Relaxed structures: Nb2W2S7Te

In Nb2W2S7Te, every Nb atom was replaced by V, Mo or Ta. Each began in the structure of Nb2W2S7Te, and the atoms and the lattice relaxed within its symmetry.

Nb2W2S7Te (P3m1), relaxed in rev-vdW-DF2 (VASP):
{"group": "P3m1", "cell": {"a": 3.257, "c": 25.199}, "sites": [["Nb", "1a", 0, 0, 0.37], ["Nb", "1c", "2/3", "1/3", 0.609], ["S", "1a", 0, 0, 0.0665], ["S", "1a", 0, 0, 0.1893], ["S", "1a", 0, 0, 0.548], ["S", "1c", "2/3", "1/3", 0.3069], ["S", "1c", "2/3", "1/3", 0.433], ["S", "1c", "2/3", "1/3", 0.8234], ["S", "1c", "2/3", "1/3", 0.9463], ["Te", "1a", 0, 0, 0.6947], ["W", "1a", 0, 0, 0.8848], ["W", "1c", "2/3", "1/3", 0.1279]]}

V2W2S7Te (P3m1), spin-polarized, relaxed in r2SCAN+D3(BJ) (VASP):
{"group": "P3m1", "cell": {"a": 3.211, "c": 24.879}, "sites": [["S", "1a", 0, 0, 0.0671], ["S", "1a", 0, 0, 0.1915], ["S", "1a", 0, 0, 0.5529], ["S", "1c", "2/3", "1/3", 0.3147], ["S", "1c", "2/3", "1/3", 0.4325], ["S", "1c", "2/3", "1/3", 0.8195], ["S", "1c", "2/3", "1/3", 0.9439], ["Te", "1a", 0, 0, 0.6854], ["V", "1a", 0, 0, 0.3737], ["V", "1c", "2/3", "1/3", 0.608], ["W", "1a", 0, 0, 0.8817], ["W", "1c", "2/3", "1/3", 0.1293]]}

V2W2S7Te (P3m1), spin-polarized, relaxed in rev-vdW-DF2 (VASP):
{"group": "P3m1", "cell": {"a": 3.209, "c": 24.797}, "sites": [["S", "1a", 0, 0, 0.0673], ["S", "1a", 0, 0, 0.1934], ["S", "1a", 0, 0, 0.5515], ["S", "1c", "2/3", "1/3", 0.3139], ["S", "1c", "2/3", "1/3", 0.4324], ["S", "1c", "2/3", "1/3", 0.8187], ["S", "1c", "2/3", "1/3", 0.9449], ["Te", "1a", 0, 0, 0.6857], ["V", "1a", 0, 0, 0.3731], ["V", "1c", "2/3", "1/3", 0.607], ["W", "1a", 0, 0, 0.8818], ["W", "1c", "2/3", "1/3", 0.1304]]}

Mo2W2S7Te (P3m1), relaxed in r2SCAN+D3(BJ) (VASP):
{"group": "P3m1", "cell": {"a": 3.209, "c": 25.205}, "sites": [["Mo", "1a", 0, 0, 0.3712], ["Mo", "1c", "2/3", "1/3", 0.6129], ["S", "1a", 0, 0, 0.0659], ["S", "1a", 0, 0, 0.1887], ["S", "1a", 0, 0, 0.5529], ["S", "1c", "2/3", "1/3", 0.3101], ["S", "1c", "2/3", "1/3", 0.4324], ["S", "1c", "2/3", "1/3", 0.8213], ["S", "1c", "2/3", "1/3", 0.9441], ["Te", "1a", 0, 0, 0.6904], ["W", "1a", 0, 0, 0.8827], ["W", "1c", "2/3", "1/3", 0.1273]]}

Mo2W2S7Te (P3m1), relaxed in rev-vdW-DF2 (VASP):
{"group": "P3m1", "cell": {"a": 3.211, "c": 25.202}, "sites": [["Mo", "1a", 0, 0, 0.3712], ["Mo", "1c", "2/3", "1/3", 0.6132], ["S", "1a", 0, 0, 0.0652], ["S", "1a", 0, 0, 0.1892], ["S", "1a", 0, 0, 0.5526], ["S", "1c", "2/3", "1/3", 0.3096], ["S", "1c", "2/3", "1/3", 0.4329], ["S", "1c", "2/3", "1/3", 0.8204], ["S", "1c", "2/3", "1/3", 0.9446], ["Te", "1a", 0, 0, 0.6915], ["W", "1a", 0, 0, 0.8825], ["W", "1c", "2/3", "1/3", 0.1272]]}

Ta2W2S7Te (P3m1), relaxed in r2SCAN+D3(BJ) (VASP) (doubtful):
{"group": "P3m1", "cell": {"a": 3.258, "c": 25.253}, "sites": [["S", "1a", 0, 0, 0.0667], ["S", "1a", 0, 0, 0.1879], ["S", "1a", 0, 0, 0.5497], ["S", "1c", "2/3", "1/3", 0.3079], ["S", "1c", "2/3", "1/3", 0.4323], ["S", "1c", "2/3", "1/3", 0.824], ["S", "1c", "2/3", "1/3", 0.9453], ["Ta", "1a", 0, 0, 0.3701], ["Ta", "1c", "2/3", "1/3", 0.6097], ["Te", "1a", 0, 0, 0.6944], ["W", "1a", 0, 0, 0.8847], ["W", "1c", "2/3", "1/3", 0.1273]]}

Ta2W2S7Te (P3m1), relaxed in rev-vdW-DF2 (VASP):
{"group": "P3m1", "cell": {"a": 3.251, "c": 25.276}, "sites": [["S", "1a", 0, 0, 0.0661], ["S", "1a", 0, 0, 0.1887], ["S", "1a", 0, 0, 0.5484], ["S", "1c", "2/3", "1/3", 0.3067], ["S", "1c", "2/3", "1/3", 0.4325], ["S", "1c", "2/3", "1/3", 0.8235], ["S", "1c", "2/3", "1/3", 0.9462], ["Ta", "1a", 0, 0, 0.3697], ["Ta", "1c", "2/3", "1/3", 0.6097], ["Te", "1a", 0, 0, 0.6961], ["W", "1a", 0, 0, 0.8849], ["W", "1c", "2/3", "1/3", 0.1274]]}

V2W2S7Te (P3m1), held on the lattice of Nb2W2S7Te, spin-polarized, relaxed in r2SCAN+D3(BJ) (VASP):
{"group": "P3m1", "cell": {"a": 3.278, "c": 25.062}, "sites": [["S", "1a", 0, 0, 0.0684], ["S", "1a", 0, 0, 0.1903], ["S", "1a", 0, 0, 0.5543], ["S", "1c", "2/3", "1/3", 0.3154], ["S", "1c", "2/3", "1/3", 0.4314], ["S", "1c", "2/3", "1/3", 0.8208], ["S", "1c", "2/3", "1/3", 0.9427], ["Te", "1a", 0, 0, 0.6841], ["V", "1a", 0, 0, 0.3734], ["V", "1c", "2/3", "1/3", 0.6081], ["W", "1a", 0, 0, 0.8818], ["W", "1c", "2/3", "1/3", 0.1293]]}

V2W2S7Te (P3m1), held on the lattice of Nb2W2S7Te, spin-polarized, relaxed in rev-vdW-DF2 (VASP):
{"group": "P3m1", "cell": {"a": 3.257, "c": 25.198}, "sites": [["S", "1a", 0, 0, 0.0691], ["S", "1a", 0, 0, 0.1921], ["S", "1a", 0, 0, 0.553], ["S", "1c", "2/3", "1/3", 0.3156], ["S", "1c", "2/3", "1/3", 0.4316], ["S", "1c", "2/3", "1/3", 0.8199], ["S", "1c", "2/3", "1/3", 0.943], ["Te", "1a", 0, 0, 0.6834], ["V", "1a", 0, 0, 0.3736], ["V", "1c", "2/3", "1/3", 0.6067], ["W", "1a", 0, 0, 0.8814], ["W", "1c", "2/3", "1/3", 0.1306]]}
